Relaxed structures: TaPtS4

In TaPtS4, every Pt atom was replaced by Zr or Sn. Each began in the structure of TaPtS4, and the atoms and the lattice relaxed within its symmetry.

TaZrS4 (P2/m), relaxed in r2SCAN+D3(BJ) (VASP):
{"group": "P2/m", "cell": {"a": 5.873, "b": 3.492, "c": 6.091, "beta": 90.37}, "sites": [["S", "2m", 0.2559, 0, 0.3222], ["S", "2n", 0.2516, 0.5, 0.8441], ["Ta", "1a", 0, 0, 0], ["Zr", "1f", 0, 0.5, 0.5]]}

TaSnS4 (P2/m), relaxed in r2SCAN+D3(BJ) (VASP):
{"group": "P2/m", "cell": {"a": 5.777, "b": 3.53, "c": 6.451, "beta": 90.94}, "sites": [["S", "2m", 0.247, 0, 0.313], ["S", "2n", 0.2454, 0.5, 0.8462], ["Sn", "1f", 0, 0.5, 0.5], ["Ta", "1a", 0, 0, 0]]}

TaSnS4 (P2/m), held on the lattice of TaPtS4, relaxed in r2SCAN+D3(BJ) (VASP):
{"group": "P2/m", "cell": {"a": 5.66, "b": 3.51, "c": 6.001, "beta": 90.27}, "sites": [["S", "2m", 0.2613, 0, 0.6834], ["S", "2n", 0.2582, 0.5, 0.1576], ["Sn", "1f", 0, 0.5, 0.5], ["Ta", "1a", 0, 0, 0]]}
